Relaxed structures: Cs4ClI3

One point defect at a time was put into Cs4ClI3: Cl interstitial; I interstitial. The perfect cell has 32 atoms. Its lattice was held, and the atoms relaxed.

Cs4ClI3 (Cmmm), relaxed in r2SCAN:
{"group": "Cmmm", "cell": {"a": 10.768, "b": 15.204, "c": 5.37}, "sites": [["Cl", "2d", 0, 0, 0.5], ["Cs", "4g", 0.2317, 0, 0], ["Cs", "4j", 0, 0.2393, 0.5], ["I", "2c", 0, 0.5, 0.5], ["I", "4e", 0.25, 0.25, 0]]}

Cs4ClI3 (Cmmm), relaxed in PBEsol:
{"group": "Cmmm", "cell": {"a": 10.586, "b": 14.925, "c": 5.265}, "sites": [["Cl", "2d", 0, 0, 0.5], ["Cs", "4g", 0.2323, 0, 0], ["Cs", "4j", 0, 0.2395, 0.5], ["I", "2c", 0, 0.5, 0.5], ["I", "4e", 0.25, 0.25, 0]]}

Cs4ClI3 (Cmmm), relaxed in r2SCAN+rVV10:
{"group": "Cmmm", "cell": {"a": 10.612, "b": 14.991, "c": 5.296}, "sites": [["Cl", "2d", 0, 0, 0.5], ["Cs", "4g", 0.2305, 0, 0], ["Cs", "4j", 0, 0.2388, 0.5], ["I", "2c", 0, 0.5, 0.5], ["I", "4e", 0.25, 0.25, 0]]}

A neutral Cl interstitial in Cs4ClI3 (Cmmm), 32-atom cell, spin-polarized, relaxed in r2SCAN:
33
Lattice="-10.7681 0 0 5.384 -7.602 10.7394 5.384 7.602 10.7394" pbc="T T T"
Cs -2.404 0.012 0.02
Cl 0.142 0.147 2.432
I -5.404 -0.017 2.642
I -2.846 -3.787 5.381
Cl -0.493 -2.167 5.381
Cs 2.374 -0.105 5.381
Cs -2.753 0.198 5.381
I -7.951 3.714 5.381
Cs 0.158 3.633 8.047
Cs -5.313 3.975 8.04
I -5.404 -0.017 8.121
Cs -5.356 -3.966 8.248
Cs 0.239 -3.712 8.177
Cl 0.142 0.147 8.33
I -2.586 3.816 10.605
I -2.547 -3.776 10.739
Cs -2.404 0.012 10.742
Cs 2.571 0.025 10.833
I 2.837 3.826 10.763
I 2.799 -3.786 10.897
Cs 0.028 3.636 13.254
Cs 5.623 3.89 13.325
Cs 5.542 -3.969 13.454
Cs 0.071 -3.627 13.462
Cl 0.1 0.023 13.479
I 5.494 0 13.479
I 2.81 -3.704 16.121
Cs -2.369 -0.066 16.121
Cs 2.581 -0.012 16.121
I -2.359 3.693 16.121
Cl 0.1 0.023 18.762
I 5.494 0 18.762
Cs 2.571 0.025 21.408

A neutral Cl interstitial in Cs4ClI3 (Cmmm), 32-atom cell, spin-polarized, relaxed in PBEsol:
33
Lattice="-10.5861 0 0 5.2931 -7.4627 10.5293 5.2931 7.4627 10.5293" pbc="T T T"
Cs -2.363 0.01 0.029
Cl 0.143 0.149 2.391
I -5.299 -0.008 2.595
I -2.836 -3.697 5.276
Cl -0.452 -2.159 5.276
Cs 2.348 -0.088 5.276
Cs -2.681 0.183 5.276
I -7.819 3.654 5.276
Cs 0.152 3.568 7.888
Cs -5.223 3.903 7.878
Cs 0.222 -3.683 8.027
I -5.299 -0.008 7.957
Cs -5.268 -3.883 8.088
Cl 0.143 0.149 8.161
I -2.545 3.747 10.398
I -2.509 -3.708 10.536
Cs -2.363 0.01 10.523
I 2.784 3.755 10.545
Cs 2.534 0.023 10.611
I 2.748 -3.716 10.683
Cs 0.025 3.58 12.993
Cs 5.515 3.78 13.054
Cs 5.445 -3.895 13.193
Cs 0.07 -3.56 13.203
Cl 0.095 0.029 13.212
I 5.4 -0.015 13.219
I 2.763 -3.633 15.805
Cs -2.333 -0.055 15.805
Cs 2.538 0.003 15.805
I -2.333 3.646 15.805
Cl 0.095 0.029 18.398
I 5.4 -0.015 18.391
Cs 2.534 0.023 20.999

A neutral Cl interstitial in Cs4ClI3 (Cmmm), 32-atom cell, spin-polarized, relaxed in r2SCAN+rVV10:
33
Lattice="-10.6123 0 0 5.3062 -7.4956 10.5921 5.3062 7.4956 10.5921" pbc="T T T"
Cl 0.107 0.12 2.426
I -5.334 -0.011 2.606
I -2.8 -3.713 5.307
Cl -0.445 -2.129 5.307
Cs 2.352 -0.107 5.307
Cs -2.677 0.214 5.307
I -7.82 3.65 5.307
Cs 0.168 3.572 7.93
Cs -5.221 3.931 7.923
I -5.334 -0.011 8.008
Cs -5.265 -3.912 8.136
Cs 0.242 -3.661 8.074
Cl 0.107 0.12 8.189
I -2.532 3.765 10.452
Cs 2.923 -7.485 10.602
I -2.5 -3.729 10.601
Cs -2.383 0.01 10.605
I 2.806 3.767 10.606
Cs 2.51 0.02 10.681
I 2.774 -3.73 10.755
Cs 0.041 3.584 13.071
Cs 5.548 3.834 13.133
Cs 5.474 -3.924 13.277
Cs 0.085 -3.564 13.284
Cl 0.08 0.024 13.288
I 5.393 -0.009 13.3
I 2.79 -3.621 15.899
Cs -2.344 -0.079 15.899
Cs 2.512 0.021 15.899
I -2.32 3.632 15.899
Cl 0.08 0.024 18.511
I 5.393 -0.009 18.499
Cs 2.51 0.02 21.118

A neutral I interstitial in Cs4ClI3 (Cmmm), 32-atom cell, relaxed in r2SCAN (doubtful: the cell, or its vacuum, may be too small for this result):
33
Lattice="-10.7681 0 0 5.384 -7.602 10.7394 5.384 7.602 10.7394" pbc="T T T"
Cs -2.371 -0.01 0.395
Cs -8.219 0.01 0.73
I -5.207 0.01 2.977
Cl 0.049 0.011 2.983
I -7.882 -3.794 5.366
Cs -2.283 0.029 5.575
Cs 2.547 0.019 5.563
Cs 0.269 -4.458 8.055
Cs -5.166 -3.782 8.055
I -5.265 -0.005 8.055
Cl 0.159 0.411 8.055
Cs -5.163 3.778 8.055
Cs 0.249 4.075 8.055
Cs -2.283 0.029 10.534
Cs 2.547 0.019 10.546
I -2.46 -3.835 10.727
I 2.886 -3.794 10.743
I 2.909 3.798 10.794
I -2.495 3.853 10.795
Cl 0.049 0.011 13.127
I 5.561 0.01 13.132
Cs 5.578 -3.921 13.414
Cs 0.19 -3.657 13.4
Cs 0.194 3.681 13.435
Cs 5.574 3.945 13.448
Cs 2.549 0.01 15.379
Cs -2.371 -0.01 15.714
I -2.475 -3.804 16.055
I 2.889 -3.749 16.054
I 2.925 3.767 16.122
I 3.809 -0.135 18.794
Cl 7.074 -0.099 18.794
I 0.25 -0.012 18.794

A neutral I interstitial in Cs4ClI3 (Cmmm), 32-atom cell, relaxed in PBEsol (doubtful: the cell, or its vacuum, may be too small for this result):
33
Lattice="-10.5861 0 0 5.2931 -7.4627 10.5293 5.2931 7.4627 10.5293" pbc="T T T"
Cs -2.33 -0.013 0.389
Cs -8.067 0.017 0.722
I -5.112 0.012 2.932
Cl 0.053 0.012 2.922
I -7.757 -3.729 5.267
Cs -2.243 0.033 5.467
Cs 2.513 0.017 5.458
Cs 0.253 -4.383 7.897
Cs -5.082 -3.719 7.897
I -5.171 -0.011 7.897
Cl 0.161 0.415 7.897
Cs -5.083 3.703 7.897
Cs 0.24 3.992 7.897
Cs -2.243 0.033 10.327
Cs 2.513 0.017 10.336
I -2.422 -3.763 10.514
I 2.83 -3.729 10.527
I 2.856 3.727 10.585
I -2.457 3.794 10.579
Cl 0.053 0.012 12.872
I 5.474 0.012 12.862
Cs 5.478 -3.837 13.15
Cs 0.185 -3.597 13.137
Cs 0.185 3.626 13.173
Cs 5.478 3.865 13.187
Cs 2.519 0.017 15.072
Cs -2.33 -0.013 15.405
I -2.437 -3.736 15.738
I 2.836 -3.669 15.744
I 2.871 3.7 15.809
I 3.747 -0.144 18.426
Cl 6.929 -0.105 18.426
I 0.266 -0.02 18.426

A neutral I interstitial in Cs4ClI3 (Cmmm), 32-atom cell, relaxed in r2SCAN+rVV10 (doubtful: the cell, or its vacuum, may be too small for this result):
33
Lattice="-10.6123 0 0 5.3062 -7.4956 10.5921 5.3062 7.4956 10.5921" pbc="T T T"
Cs -2.334 -0.001 0.415
Cs -8.128 0.002 0.724
I -5.143 0.011 2.954
Cl 0.027 0.012 2.968
I -7.751 -3.731 5.286
Cs -2.272 0.016 5.52
Cs 2.493 0.021 5.48
Cs 0.284 -4.364 7.944
Cs -5.089 -3.737 7.944
I -5.219 -0.007 7.944
Cl 0.146 0.388 7.944
Cs -5.077 3.727 7.944
Cs 0.256 4.021 7.944
Cs -2.272 0.016 10.368
Cs 2.493 0.021 10.409
I -2.413 -3.791 10.57
I 2.861 -3.731 10.602
I -2.443 3.791 10.639
I 2.881 3.751 10.638
Cl 0.027 0.012 12.92
I 5.47 0.011 12.934
Cs 5.514 -3.883 13.232
Cs 0.197 -3.591 13.217
Cs 0.208 3.613 13.248
Cs 5.504 3.905 13.263
Cs 2.485 0.002 15.164
Cs -2.334 -0.001 15.473
I -2.425 -3.745 15.843
I 2.863 -3.704 15.841
I 2.893 3.704 15.91
I 3.769 -0.122 18.536
Cl 7.01 -0.097 18.536
I 0.216 -0.015 18.536
